Relaxed structures: HfPtPb

In HfPtPb, every Hf atom was replaced by Ti or Zr. Each began in the structure of HfPtPb, and the atoms and the lattice relaxed within its symmetry.

HfPtPb (F-43m), relaxed in HSE06 (VASP):
{"group": "F-43m", "cell": {"a": 6.406}, "sites": [["Hf", "4a", 0, 0, 0], ["Pb", "4b", 0, 0, 0.5], ["Pt", "4c", 0.25, 0.25, 0.25]]}

HfPtPb (F-43m), relaxed in PBEsol (VASP):
{"group": "F-43m", "cell": {"a": 6.392}, "sites": [["Hf", "4a", 0, 0, 0], ["Pb", "4b", 0, 0, 0.5], ["Pt", "4c", 0.25, 0.25, 0.25]]}

HfPtPb (F-43m), relaxed in LDA (GPAW):
{"group": "F-43m", "cell": {"a": 6.339}, "sites": [["Hf", "4a", 0, 0, 0], ["Pb", "4b", 0, 0, 0.5], ["Pt", "4c", 0.25, 0.25, 0.25]]}

HfPtPb (F-43m), relaxed in vdW-DF3-opt2 (Quantum ESPRESSO):
{"group": "F-43m", "cell": {"a": 6.429}, "sites": [["Hf", "4a", 0, 0, 0], ["Pb", "4b", 0, 0, 0.5], ["Pt", "4c", 0.25, 0.25, 0.25]]}

HfPtPb (F-43m), relaxed in AM05 (SIESTA):
{"group": "F-43m", "cell": {"a": 6.405}, "sites": [["Hf", "4a", 0, 0, 0], ["Pb", "4b", 0, 0, 0.5], ["Pt", "4c", 0.25, 0.25, 0.25]]}

TiPtPb (F-43m), relaxed in HSE06 (VASP):
{"group": "F-43m", "cell": {"a": 6.264}, "sites": [["Pb", "4b", 0, 0, 0.5], ["Pt", "4c", 0.25, 0.25, 0.25], ["Ti", "4a", 0, 0, 0]]}

TiPtPb (F-43m), relaxed in LDA (GPAW):
{"group": "F-43m", "cell": {"a": 6.198}, "sites": [["Pb", "4b", 0, 0, 0.5], ["Pt", "4c", 0.25, 0.25, 0.25], ["Ti", "4a", 0, 0, 0]]}

TiPtPb (F-43m), relaxed in vdW-DF3-opt2 (Quantum ESPRESSO):
{"group": "F-43m", "cell": {"a": 6.287}, "sites": [["Pb", "4b", 0, 0, 0.5], ["Pt", "4c", 0.25, 0.25, 0.25], ["Ti", "4a", 0, 0, 0]]}

TiPtPb (F-43m), relaxed in AM05 (SIESTA):
{"group": "F-43m", "cell": {"a": 6.277}, "sites": [["Pb", "4b", 0, 0, 0.5], ["Pt", "4c", 0.25, 0.25, 0.25], ["Ti", "4a", 0, 0, 0]]}

ZrPtPb (F-43m), relaxed in HSE06 (VASP):
{"group": "F-43m", "cell": {"a": 6.439}, "sites": [["Pb", "4b", 0, 0, 0.5], ["Pt", "4c", 0.25, 0.25, 0.25], ["Zr", "4a", 0, 0, 0]]}

ZrPtPb (F-43m), relaxed in PBEsol (VASP):
{"group": "F-43m", "cell": {"a": 6.423}, "sites": [["Pb", "4b", 0, 0, 0.5], ["Pt", "4c", 0.25, 0.25, 0.25], ["Zr", "4a", 0, 0, 0]]}

ZrPtPb (F-43m), relaxed in LDA (GPAW):
{"group": "F-43m", "cell": {"a": 6.362}, "sites": [["Pb", "4b", 0, 0, 0.5], ["Pt", "4c", 0.25, 0.25, 0.25], ["Zr", "4a", 0, 0, 0]]}

ZrPtPb (F-43m), relaxed in vdW-DF3-opt2 (Quantum ESPRESSO):
{"group": "F-43m", "cell": {"a": 6.456}, "sites": [["Pb", "4b", 0, 0, 0.5], ["Pt", "4c", 0.25, 0.25, 0.25], ["Zr", "4a", 0, 0, 0]]}

ZrPtPb (F-43m), relaxed in AM05 (SIESTA):
{"group": "F-43m", "cell": {"a": 6.434}, "sites": [["Pb", "4b", 0, 0, 0.5], ["Pt", "4c", 0.25, 0.25, 0.25], ["Zr", "4a", 0, 0, 0]]}

TiPtPb (F-43m), held on the lattice of HfPtPb, relaxed in HSE06 (VASP):
{"group": "F-43m", "cell": {"a": 6.406}, "sites": [["Pb", "4b", 0, 0, 0.5], ["Pt", "4c", 0.25, 0.25, 0.25], ["Ti", "4a", 0, 0, 0]]}

TiPtPb (F-43m), held on the lattice of HfPtPb, relaxed in PBEsol (VASP):
{"group": "F-43m", "cell": {"a": 6.392}, "sites": [["Pb", "4b", 0, 0, 0.5], ["Pt", "4c", 0.25, 0.25, 0.25], ["Ti", "4a", 0, 0, 0]]}

TiPtPb (F-43m), held on the lattice of HfPtPb, relaxed in r2SCAN (VASP):
{"group": "F-43m", "cell": {"a": 6.428}, "sites": [["Pb", "4b", 0, 0, 0.5], ["Pt", "4c", 0.25, 0.25, 0.25], ["Ti", "4a", 0, 0, 0]]}

TiPtPb (F-43m), held on the lattice of HfPtPb, relaxed in LDA (GPAW):
{"group": "F-43m", "cell": {"a": 6.339}, "sites": [["Pb", "4b", 0, 0, 0.5], ["Pt", "4c", 0.25, 0.25, 0.25], ["Ti", "4a", 0, 0, 0]]}

TiPtPb (F-43m), held on the lattice of HfPtPb, relaxed in vdW-DF3-opt2 (Quantum ESPRESSO):
{"group": "F-43m", "cell": {"a": 6.429}, "sites": [["Pb", "4b", 0, 0, 0.5], ["Pt", "4c", 0.25, 0.25, 0.25], ["Ti", "4a", 0, 0, 0]]}

TiPtPb (F-43m), held on the lattice of HfPtPb, relaxed in AM05 (SIESTA):
{"group": "F-43m", "cell": {"a": 6.405}, "sites": [["Pb", "4b", 0, 0, 0.5], ["Pt", "4c", 0.25, 0.25, 0.25], ["Ti", "4a", 0, 0, 0]]}
